Relaxed structures: Tl3AsSe3

In Tl3AsSe3, a fraction x of the Se atoms was replaced by S. Every composition used one cell of 7 atoms with 3 of these sites, and the atoms and the lattice relaxed.

Tl3AsSe2S (Cm), relaxed in LDA (CP2K):
{"group": "Cm", "cell": {"a": 7.163, "b": 9.513, "c": 6.003, "beta": 116.82}, "sites": [["As", "2a", 0.312, 0, 0.2929], ["S", "2a", 0.288, 0, 0.9062], ["Se", "4b", 0.0854, 0.1927, 0.2766], ["Tl", "2a", 0.3555, 0.5, 0.4837], ["Tl", "4b", 0.1424, 0.31, 0.8375]]}

Tl3AsSeS2 (Cm), relaxed in LDA (CP2K):
{"group": "Cm", "cell": {"a": 6.917, "b": 10.0, "c": 5.828, "beta": 117.87}, "sites": [["As", "2a", 0.2985, 0, 0.3326], ["S", "4b", 0.0739, 0.1753, 0.2624], ["Se", "2a", 0.3604, 0, 0.9516], ["Tl", "2a", 0.3397, 0.5, 0.4624], ["Tl", "4b", 0.1324, 0.2871, 0.8198]]}

Tl3AsS3 (R3m), relaxed in LDA (CP2K):
{"group": "R3m", "cell": {"a": 9.328, "c": 6.866}, "sites": [["As", "3a", 0, 0, 0.7003], ["S", "9b", 0.2078, 0.4155, 0.5141], ["Tl", "9b", 0.2062, 0.4124, 0.9488]]}
